Relaxed structures: FeCoPdNi

In FeCoPdNi, every Ni atom was replaced by Mn, Cu or Rh. Each began in the structure of FeCoPdNi, and the atoms and the lattice relaxed within its symmetry.

FeCoPdRh (Pmmm), held on the lattice of FeCoPdNi, spin-polarized, relaxed in PBEsol (Quantum ESPRESSO):
{"group": "Pmmm", "cell": {"a": 3.567, "b": 3.584, "c": 3.69}, "sites": [["Co", "1f", 0.5, 0.5, 0], ["Fe", "1a", 0, 0, 0], ["Pd", "1g", 0, 0.5, 0.5], ["Rh", "1d", 0.5, 0, 0.5]]}
